Relaxed structures: GaAlB2N4

The amount of Pb in GaAlB2N4 was varied, by putting it in place of one Ga atom (site 2 of 2) in cells of 64 and 32 atoms. In each cell the atoms and the lattice relaxed.

Pb substituting for Ga (site 2 of 2) in GaAlB2N4 (P3m1), 12.5% Pb, spin-polarized, relaxed in r2SCAN:
{"group": "P3m1", "cell": {"a": 5.744, "c": 19.152}, "sites": [["Al", "1b", "1/3", "2/3", 0.2758], ["Al", "1b", "1/3", "2/3", 0.9923], ["Al", "3d", 0.332, 0.166, 0.2744], ["Al", "3d", 0.3449, 0.1725, 0.9993], ["B", "1a", 0, 0, 0.4009], ["B", "1a", 0, 0, 0.6184], ["B", "1b", "1/3", "2/3", 0.5094], ["B", "1b", "1/3", "2/3", 0.7277], ["B", "3d", 0.0001, 0.5, 0.401], ["B", "3d", 0.0015, 0.5007, 0.618], ["B", "3d", 0.3331, 0.1666, 0.5096], ["B", "3d", 0.337, 0.1685, 0.726], ["Ga", "1a", 0, 0, 0.1349], ["Ga", "3d", 0.0038, 0.5019, 0.1385], ["Ga", "3d", 0.5006, 0.0011, 0.8518], ["N", "1a", 0, 0, 0.2357], ["N", "1a", 0, 0, 0.4815], ["N", "1a", 0, 0, 0.699], ["N", "1a", 0, 0, 0.9815], ["N", "1b", "1/3", "2/3", 0.0903], ["N", "1b", "1/3", "2/3", 0.3736], ["N", "1b", "1/3", "2/3", 0.5898], ["N", "1b", "1/3", "2/3", 0.8084], ["N", "3d", 0.0014, 0.5007, 0.2377], ["N", "3d", 0.0014, 0.5007, 0.6983], ["N", "3d", 0.3329, 0.1665, 0.373], ["N", "3d", 0.333, 0.1665, 0.59], ["N", "3d", 0.3405, 0.1703, 0.0956], ["N", "3d", 0.3521, 0.1761, 0.8037], ["N", "3d", 0.5001, 0.0002, 0.4815], ["N", "3d", 0.5016, 0.0031, 0.9541], ["Pb", "1a", 0, 0, 0.8633]]}

Pb substituting for Ga (site 2 of 2) in GaAlB2N4 (P3m1), 12.5% Pb, spin-polarized, relaxed in PBEsol:
{"group": "P3m1", "cell": {"a": 5.729, "c": 19.181}, "sites": [["Al", "1b", "1/3", "2/3", 0.2766], ["Al", "1b", "1/3", "2/3", 0.992], ["Al", "3d", 0.3318, 0.1659, 0.2751], ["Al", "3d", 0.3458, 0.1729, 0.9991], ["B", "1a", 0, 0, 0.4013], ["B", "1a", 0, 0, 0.6181], ["B", "1b", "1/3", "2/3", 0.5094], ["B", "1b", "1/3", "2/3", 0.727], ["B", "3d", 0.0001, 0.5, 0.4014], ["B", "3d", 0.0014, 0.5007, 0.6177], ["B", "3d", 0.3332, 0.1666, 0.5096], ["B", "3d", 0.3365, 0.1683, 0.7253], ["Ga", "1a", 0, 0, 0.135], ["Ga", "3d", 0.004, 0.502, 0.1389], ["Ga", "3d", 0.5004, 0.0009, 0.8515], ["N", "1a", 0, 0, 0.2357], ["N", "1a", 0, 0, 0.482], ["N", "1a", 0, 0, 0.6987], ["N", "1a", 0, 0, 0.9809], ["N", "1b", "1/3", "2/3", 0.0902], ["N", "1b", "1/3", "2/3", 0.3747], ["N", "1b", "1/3", "2/3", 0.5899], ["N", "1b", "1/3", "2/3", 0.8074], ["N", "3d", 0.0015, 0.5007, 0.2379], ["N", "3d", 0.0015, 0.5008, 0.698], ["N", "3d", 0.3329, 0.1664, 0.374], ["N", "3d", 0.333, 0.1665, 0.5901], ["N", "3d", 0.3408, 0.1704, 0.0956], ["N", "3d", 0.3518, 0.1759, 0.803], ["N", "3d", 0.5001, 0.0002, 0.482], ["N", "3d", 0.5016, 0.0031, 0.9533], ["Pb", "1a", 0, 0, 0.8634]]}

Pb substituting for Ga (site 2 of 2) in GaAlB2N4 (P3m1), 12.5% Pb, spin-polarized, relaxed in HSE06:
{"group": "P3m1", "cell": {"a": 5.725, "c": 19.113}, "sites": [["Al", "1b", "1/3", "2/3", 0.2764], ["Al", "1b", "1/3", "2/3", 0.9922], ["Al", "3d", 0.3319, 0.166, 0.275], ["Al", "3d", 0.345, 0.1725, 0.9991], ["B", "1a", 0, 0, 0.4013], ["B", "1a", 0, 0, 0.6181], ["B", "1b", "1/3", "2/3", 0.5094], ["B", "1b", "1/3", "2/3", 0.7272], ["B", "3d", 0, 0.5, 0.4013], ["B", "3d", 0.0014, 0.5007, 0.6177], ["B", "3d", 0.3332, 0.1666, 0.5096], ["B", "3d", 0.3367, 0.1684, 0.7254], ["Ga", "1a", 0, 0, 0.1349], ["Ga", "3d", 0.0037, 0.5018, 0.1386], ["Ga", "3d", 0.5005, 0.0011, 0.8514], ["N", "1a", 0, 0, 0.236], ["N", "1a", 0, 0, 0.4819], ["N", "1a", 0, 0, 0.6988], ["N", "1a", 0, 0, 0.9809], ["N", "1b", "1/3", "2/3", 0.0904], ["N", "1b", "1/3", "2/3", 0.3743], ["N", "1b", "1/3", "2/3", 0.5899], ["N", "1b", "1/3", "2/3", 0.8078], ["N", "3d", 0.0013, 0.5007, 0.6981], ["N", "3d", 0.0014, 0.5007, 0.238], ["N", "3d", 0.3329, 0.1665, 0.3737], ["N", "3d", 0.333, 0.1665, 0.5901], ["N", "3d", 0.3406, 0.1703, 0.0955], ["N", "3d", 0.3508, 0.1754, 0.8034], ["N", "3d", 0.5001, 0.0002, 0.4819], ["N", "3d", 0.5016, 0.0031, 0.9537], ["Pb", "1a", 0, 0, 0.8628]]}

Pb substituting for Ga (site 2 of 2) in GaAlB2N4 (P3m1), 25% Pb, spin-polarized, relaxed in r2SCAN:
32
Lattice="2.8804 0 0 -1.4402 2.4945 0 0 0 38.953" pbc="T T T"
N 1.44 0.831 1.646
Ga 0 0 2.471
N 0 0 4.381
Al 1.44 0.831 5.095
N 1.44 0.831 6.98
B 0 0 7.513
N 0 0 9.055
B 1.44 0.831 9.591
N 1.44 0.831 11.131
B 0 0 11.673
N 0 0 13.208
B 1.44 0.831 13.748
N 1.44 0.831 15.22
Pb 0 0 16.633
N 0 0 19.169
Al 1.44 0.831 19.819
N 1.44 0.831 21.71
Ga 0 0 22.534
N 0 0 24.448
Al 1.44 0.831 25.161
N 1.44 0.831 27.047
B 0 0 27.579
N 0 0 29.122
B 1.44 0.831 29.656
N 1.44 0.831 31.198
B 0 0 31.735
N 0 0 33.275
B 1.44 0.831 33.813
N 1.44 0.831 35.323
Ga 0 0 36.13
N 0 0 38.038
Al 1.44 0.831 38.75

Pb substituting for Ga (site 2 of 2) in GaAlB2N4 (P3m1), 25% Pb, spin-polarized, relaxed in PBEsol:
32
Lattice="2.8701 0 0 -1.4351 2.4856 0 0 0 39.0769" pbc="T T T"
N 1.435 0.829 1.647
Ga 0 0 2.482
N 0 0 4.39
Al 1.435 0.829 5.118
N 1.435 0.829 7.012
B 0 0 7.534
N 0 0 9.08
B 1.435 0.829 9.608
N 1.435 0.829 11.152
B 0 0 11.686
N 0 0 13.226
B 1.435 0.829 13.761
N 1.435 0.829 15.232
Pb 0 0 16.703
N 0 0 19.224
Al 1.435 0.829 19.893
N 1.435 0.829 21.794
Ga 0 0 22.631
N 0 0 24.542
Al 1.435 0.829 25.269
N 1.435 0.829 27.165
B 0 0 27.685
N 0 0 29.232
B 1.435 0.829 29.759
N 1.435 0.829 31.305
B 0 0 31.834
N 0 0 33.378
B 1.435 0.829 33.908
N 1.435 0.829 35.421
Ga 0 0 36.24
N 0 0 38.145
Al 1.435 0.829 38.871
